Trigonal YIn2N3 from first principles

YIn2N3 was derived from YSc2N3 (P-3m1; itself made from ScN by substitution) by replacing Sc by In.

PBEsol: plane-wave DFT (VASP), gave the structure
MACE-MPA-0: machine-learned potential, relaxed for itself
r2SCAN: meta-GGA DFT (VASP), at the PBEsol geometry

Computing times, on virtual CPUs of a shared server
Method | k-points | One run
PBEsol (VASP) | 14×14×5 | 2.6 min on 1 CPU
r2SCAN (VASP) | 14×14×5 | 5.1 min on 2 CPUs
MACE-MPA-0 | n/a | under 1 s on 1 CPU
One run is the wall time to compute the 6-atom cell from scratch, at fixed geometry with those k-points, plus any analysis of its bands, orbitals and charges, which differs between methods.

The crystal is trigonal, P-3m1 (No. 164), with a = 3.369 Å, c = 8.011 Å. Its sites are N 1a (0, 0, 0), 2d (2/3, 1/3, 0.332); In 2d (1/3, 2/3, 0.166); Y 1b (0, 0, 1/2). Y has 6 N at 2.37 Å; In has 6 N at 2.36 Å.

At 0 K, MACE-MPA-0 finds no imaginary vibration in a supercell of 24 atoms.

Property | Method and value
Band gap (eV) | PBEsol gives 0.92, r2SCAN gives 1.44
Formation energy (eV/atom) | PBEsol gives −0.547, MACE-MPA-0 gives −0.390
Volume per atom (Å³) | PBEsol gives 13.13, MACE-MPA-0 gives 13.71
Bulk modulus (GPa) | MACE-MPA-0 gives 149
Harmonic-mean electron mass (m_e) | PBEsol gives 0.131

In PBEsol the gap is nearly direct; the valence edge is mainly N p; the conduction edge is mainly In s and N s. Local-orbital PBEsol in the program SIESTA disagrees on the formation energy, giving −0.755 eV/atom.